Crystal record: Na2Li2MnO4 (Cmcm)

The starting structure is that of Li4GeO4 (Cmcm), with Ge replaced by Mn, and the Li on one of its sites replaced by Na.

Method
VASP relaxed the atoms and the lattice in PBE+U, with PBE PAW potentials (Li_sv, O, Na_pv, Mn_pv), a 520 eV cutoff, Gaussian smearing of 0.05 eV, U = 3.9 eV on Mn d and 4×4×4 k-points along the computed cell's own vectors. r2SCAN was run once at that geometry, with no U, from the same starting spins. The spins are collinear and spin–orbit coupling is left out, so no moment has an orbital part. An atom's moment is the part within a sphere round it, so the atoms' moments needn't add up to the cell's. In a test, such moments on V to Ni lay typically 0.2 to 0.4 μB from measured ordered moments. In a test, a search of spin orders like the one below ended with antiparallel spins for three in four known antiferromagnets, and with parallel ones for seven in eight ferromagnets.

Computing times, on virtual CPUs of a shared Intel Xeon server
Method | k-points | Work | Runs | Total CPU time
PBE+U (VASP) | 4×4×4 | 1 cell of 18 atoms, relaxed | 5 | 43 min
r2SCAN (VASP) | 4×4×4 | 1 cell of 18 atoms, fixed geometry | 1 | 26 min
A total includes any relaxation, mostly from another method's geometry, and further runs for band edges, spin states, other properties or references, whose cells and meshes can differ.

A machine-learned potential finds that the relaxed structure, once disturbed, distorts and gains about 25 meV per atom or more. The PBE+U formation energy is against the pure elements, each relaxed by the same method but with no U on Mn. It includes the fitted corrections of Wang et al. (2021) that the Materials Project uses: −0.687 eV for each O and −1.668 eV for each Mn. In a test on known compounds, such values lay typically 0.05 eV per atom from measured enthalpies, and over 0.18 in one case of ten. It doesn't show whether the crystal is stable against other compounds.

Results
Net spin moment of the 18-atom cell: PBE+U gives 6.00 μB, r2SCAN gives 6.00 μB
Formation energy: PBE+U gives −1.801 eV/atom
Volume: PBE+U gives 12.60 Å³ per atom

In PBE+U the state given has parallel spins, and a gap at the computed k-points. Its spins started with sizes of 5 μB on Mn. The crystal was first relaxed from a start with parallel spins, and one other pattern of signs was then tried at that geometry. The first state is the one given. The other had antiparallel spins that cancel, and lay 3 meV per atom of Mn above it. So small a difference leaves the true order open. The relaxation kept the symmetry of the atoms and their starting spins. Any distortions of under 0.02 Å were then averaged out.

Structure
The crystal is orthorhombic, Cmcm (No. 63), with a = 8.959 Å, b = 7.823 Å, c = 6.472 Å. These and the sites are of the conventional cell, and the computed one has 18 atoms.

Element | Site | Position | Spin moment in PBE+U (μB) | Spin moment in r2SCAN (μB)
Li | 8g | 0.3782, 0.1919, 1/4 | 0.00 | 0.00
O | 8g | 0.1698, 0.4490, 1/4 | −0.04 | 0.02
O | 8f | 0, 0.2274, 0.5115 | 0.01 | 0.06
Na | 8e | 0.1653, 0, 0 | 0.00 | 0.00
Mn | 4c | 0, 0.3326, 1/4 | 2.96 | 2.71